ZrCu2Ag (Fm-3m)

ZrCu2Ag was derived from ZrCu2Cd (Fm-3m) by replacing Cd by Ag.

Method
PBE: plane-wave DFT (GPAW), gave the structure
MACE-MPA-0: machine-learned potential, relaxed for itself
SCAN: meta-GGA DFT (GPAW), relaxed for itself

Computing times, on virtual CPUs of a shared server
Method | k-points | One run
PBE (GPAW) | 10×10×10 | 66 s on 2 CPUs
SCAN (GPAW) | 10×10×10 | 3.1 min on 2 CPUs
MACE-MPA-0 | n/a | under 1 s on 1 CPU
One run is the wall time to compute the 4-atom cell from scratch, at fixed geometry with those k-points, plus any analysis of its bands, orbitals and charges, which differs between methods.

A machine-learned potential finds that this structure, once disturbed, distorts and gains at least 13 meV per atom. The density of states is a broadened average over interpolated bands, and can be 20% or more from the value at the Fermi level itself. The Fermi velocity is from interpolated bands, which at times puts it 10 to 20% too low.

Structure
data_ZrCu2Ag
_symmetry_space_group_name_H-M 'Fm-3m'
_symmetry_Int_Tables_number 225
_cell_length_a 6.334
_cell_length_b 6.334
_cell_length_c 6.334
_cell_angle_alpha 90
_cell_angle_beta 90
_cell_angle_gamma 90
loop_
_atom_site_label
_atom_site_fract_x
_atom_site_fract_y
_atom_site_fract_z
Cu1 0.25 0.25 0.25
Zr1 0 0 0.5
Ag1 0 0 0

Properties
Property | PBE | MACE-MPA-0 | SCAN
Formation energy (eV/atom) | −0.098 | −0.080 | −0.116
Volume per atom (Å³) | 15.88 | 16.08 | 15.27
Bulk modulus (GPa) | 123 | 113 | n/a
Density of states at E_F (states/eV per atom) | 0.76 | n/a | 0.65
Shear modulus (GPa) | 36 | 38 | n/a
Debye temperature from elasticity (K) | 274 | 281 | n/a
Highest phonon at Γ (cm⁻¹) | n/a | 168 | n/a
Mean Fermi velocity (10⁵ m/s) | 4.0 | n/a | 4.4

It has no band gap in PBE, and the states at the Fermi level are mainly Zr d and Cu d. Local-orbital PBEsol in the program CP2K disagrees on the highest TO phonon at Γ, giving 215 cm⁻¹.

Stability
At 0 K, local-orbital PBEsol in the program CP2K finds no imaginary vibration at the zone centre, though MACE-MPA-0 finds it unstable, with imaginary vibration in a supercell of 32 atoms (down to 27i cm⁻¹).